Relaxed structures: SiGe5N8

Biaxial strain was applied to SiGe5N8 in the (001) plane. Positive strain is tensile. Indices refer to the conventional cell of the ordered crystal (Pm). On the hexagonal axes of the simpler crystal in which Ge and Si aren't told apart, (001) is of the type {10-10}. The atoms and the rest of the lattice relaxed, so that the only stress is the imposed one.

SiGe5N8 (Pm), relaxed in r2SCAN (VASP):
{"group": "Pm", "cell": {"a": 7.965, "b": 3.052, "c": 7.98, "beta": 119.86}, "sites": [["Ge", "1a", 0.1665, 0, 0.7641], ["Ge", "1a", 0.2343, 0, 0.4068], ["Ge", "1a", 0.5977, 0, 0.8249], ["Ge", "1b", 0.4085, 0.5, 0.1736], ["Ge", "1b", 0.8275, 0.5, 0.2367], ["N", "1a", 0.3328, 0, 0.0276], ["N", "1a", 0.3333, 0, 0.6678], ["N", "1a", 0.7009, 0, 0.6596], ["N", "1a", 0.9717, 0, 0.3068], ["N", "1b", 0.0169, 0.5, 0.6969], ["N", "1b", 0.3004, 0.5, 0.3291], ["N", "1b", 0.6699, 0.5, 0.343], ["N", "1b", 0.6741, 0.5, 0.9716], ["Si", "1b", 0.7654, 0.5, 0.5915]]}

SiGe5N8 (Pm), -0.8% biaxial strain in the (001) plane, relaxed in r2SCAN (VASP):
{"group": "Pm", "cell": {"a": 7.905, "b": 3.027, "c": 8.001, "beta": 119.53}, "sites": [["Ge", "1a", 0.1657, 0, 0.7644], ["Ge", "1a", 0.237, 0, 0.4101], ["Ge", "1a", 0.5988, 0, 0.8257], ["Ge", "1b", 0.4076, 0.5, 0.1728], ["Ge", "1b", 0.8284, 0.5, 0.2364], ["N", "1a", 0.3306, 0, 0.0265], ["N", "1a", 0.3342, 0, 0.6692], ["N", "1a", 0.6978, 0, 0.6569], ["N", "1a", 0.9734, 0, 0.308], ["N", "1b", 0.015, 0.5, 0.6956], ["N", "1b", 0.3031, 0.5, 0.3315], ["N", "1b", 0.6691, 0.5, 0.3417], ["N", "1b", 0.6766, 0.5, 0.9727], ["Si", "1b", 0.7626, 0.5, 0.5884]]}

SiGe5N8 (Pm), -0.8% biaxial strain in the (001) plane, relaxed in PBEsol (GPAW):
{"group": "Pm", "cell": {"a": 7.944, "b": 3.043, "c": 8.048, "beta": 119.52}, "sites": [["Ge", "1a", 0.1628, 0, 0.7611], ["Ge", "1a", 0.2402, 0, 0.4108], ["Ge", "1a", 0.599, 0, 0.8281], ["Ge", "1b", 0.4077, 0.5, 0.1696], ["Ge", "1b", 0.8308, 0.5, 0.2394], ["N", "1a", 0.3311, 0, 0.023], ["N", "1a", 0.3346, 0, 0.6695], ["N", "1a", 0.6946, 0, 0.6561], ["N", "1a", 0.9765, 0, 0.3133], ["N", "1b", 0.012, 0.5, 0.6947], ["N", "1b", 0.3045, 0.5, 0.33], ["N", "1b", 0.6686, 0.5, 0.3415], ["N", "1b", 0.6785, 0.5, 0.9754], ["Si", "1b", 0.7592, 0.5, 0.5875]]}

SiGe5N8 (Pm), +0.8% biaxial strain in the (001) plane, relaxed in r2SCAN (VASP):
{"group": "Pm", "cell": {"a": 7.958, "b": 3.076, "c": 7.965, "beta": 119.41}, "sites": [["Ge", "1a", 0.4043, 0, 0.1677], ["Ge", "1a", 0.7725, 0, 0.5967], ["Ge", "1a", 0.8283, 0, 0.2309], ["Ge", "1b", 0.2352, 0.5, 0.4095], ["Ge", "1b", 0.589, 0.5, 0.8264], ["N", "1a", 0.0415, 0, 0.7045], ["N", "1a", 0.3069, 0, 0.3355], ["N", "1a", 0.6635, 0, 0.9696], ["N", "1a", 0.6667, 0, 0.3325], ["N", "1b", 0.3206, 0.5, 0.0191], ["N", "1b", 0.3258, 0.5, 0.6706], ["N", "1b", 0.7011, 0.5, 0.6717], ["N", "1b", 0.9712, 0.5, 0.2967], ["Si", "1b", 0.1735, 0.5, 0.7686]]}

SiGe5N8 (Pm), +0.8% biaxial strain in the (001) plane, relaxed in PBEsol (GPAW):
{"group": "Pm", "cell": {"a": 7.999, "b": 3.092, "c": 8.004, "beta": 119.42}, "sites": [["Ge", "1a", 0.405, 0, 0.1651], ["Ge", "1a", 0.7703, 0, 0.5968], ["Ge", "1a", 0.8307, 0, 0.2335], ["Ge", "1b", 0.2384, 0.5, 0.4096], ["Ge", "1b", 0.5881, 0.5, 0.8286], ["N", "1a", 0.0393, 0, 0.702], ["N", "1a", 0.3107, 0, 0.3361], ["N", "1a", 0.6615, 0, 0.9723], ["N", "1a", 0.667, 0, 0.3329], ["N", "1b", 0.3191, 0.5, 0.0165], ["N", "1b", 0.3253, 0.5, 0.6702], ["N", "1b", 0.6998, 0.5, 0.673], ["N", "1b", 0.9739, 0.5, 0.2978], ["Si", "1b", 0.1709, 0.5, 0.7658]]}

SiGe5N8 (Pm), +1.6% biaxial strain in the (001) plane, relaxed in r2SCAN (VASP):
{"group": "Pm", "cell": {"a": 7.935, "b": 3.101, "c": 7.945, "beta": 118.69}, "sites": [["Ge", "1a", 0.4056, 0, 0.1685], ["Ge", "1a", 0.7722, 0, 0.5956], ["Ge", "1a", 0.829, 0, 0.2281], ["Ge", "1b", 0.2354, 0.5, 0.4104], ["Ge", "1b", 0.5877, 0.5, 0.8256], ["N", "1a", 0.0417, 0, 0.7077], ["N", "1a", 0.3078, 0, 0.3375], ["N", "1a", 0.6629, 0, 0.968], ["N", "1a", 0.6674, 0, 0.3317], ["N", "1b", 0.3212, 0.5, 0.0208], ["N", "1b", 0.3252, 0.5, 0.6714], ["N", "1b", 0.6998, 0.5, 0.6693], ["N", "1b", 0.9712, 0.5, 0.2939], ["Si", "1b", 0.173, 0.5, 0.7715]]}

SiGe5N8 (Pm), +1.6% biaxial strain in the (001) plane, relaxed in PBEsol (GPAW):
{"group": "Pm", "cell": {"a": 7.974, "b": 3.116, "c": 7.98, "beta": 118.68}, "sites": [["Ge", "1a", 0.4066, 0, 0.1662], ["Ge", "1a", 0.7703, 0, 0.5958], ["Ge", "1a", 0.8312, 0, 0.2301], ["Ge", "1b", 0.2382, 0.5, 0.4105], ["Ge", "1b", 0.5866, 0.5, 0.8275], ["N", "1a", 0.0397, 0, 0.7058], ["N", "1a", 0.3117, 0, 0.3384], ["N", "1a", 0.6606, 0, 0.9703], ["N", "1a", 0.6679, 0, 0.3321], ["N", "1b", 0.32, 0.5, 0.0188], ["N", "1b", 0.3245, 0.5, 0.671], ["N", "1b", 0.6984, 0.5, 0.6704], ["N", "1b", 0.9736, 0.5, 0.2941], ["Si", "1b", 0.1707, 0.5, 0.7691]]}

SiGe5N8 (Pm), +1.6% biaxial strain in the (001) plane, other dimensions held, relaxed in r2SCAN (VASP):
{"group": "Pm", "cell": {"a": 8.015, "b": 3.101, "c": 8.022, "beta": 119.35}, "sites": [["Ge", "1a", 0.4042, 0, 0.1688], ["Ge", "1a", 0.7737, 0, 0.5967], ["Ge", "1a", 0.8269, 0, 0.2296], ["Ge", "1b", 0.2336, 0.5, 0.4093], ["Ge", "1b", 0.5893, 0.5, 0.8253], ["N", "1a", 0.0428, 0, 0.706], ["N", "1a", 0.3051, 0, 0.3352], ["N", "1a", 0.6639, 0, 0.9683], ["N", "1a", 0.6665, 0, 0.3324], ["N", "1b", 0.3216, 0.5, 0.0202], ["N", "1b", 0.326, 0.5, 0.6708], ["N", "1b", 0.7018, 0.5, 0.671], ["N", "1b", 0.9698, 0.5, 0.2964], ["Si", "1b", 0.1749, 0.5, 0.7701]]}

SiGe5N8 (Pm), +1.6% biaxial strain in the (001) plane, other dimensions held, relaxed in PBEsol (GPAW):
{"group": "Pm", "cell": {"a": 8.052, "b": 3.116, "c": 8.065, "beta": 119.37}, "sites": [["Ge", "1a", 0.4045, 0, 0.1668], ["Ge", "1a", 0.7719, 0, 0.5965], ["Ge", "1a", 0.8288, 0, 0.2316], ["Ge", "1b", 0.2362, 0.5, 0.4097], ["Ge", "1b", 0.5888, 0.5, 0.8269], ["N", "1a", 0.0412, 0, 0.704], ["N", "1a", 0.3079, 0, 0.3357], ["N", "1a", 0.6627, 0, 0.9704], ["N", "1a", 0.6666, 0, 0.3325], ["N", "1b", 0.3204, 0.5, 0.0182], ["N", "1b", 0.3258, 0.5, 0.6706], ["N", "1b", 0.7003, 0.5, 0.6714], ["N", "1b", 0.9719, 0.5, 0.2976], ["Si", "1b", 0.1729, 0.5, 0.7679]]}
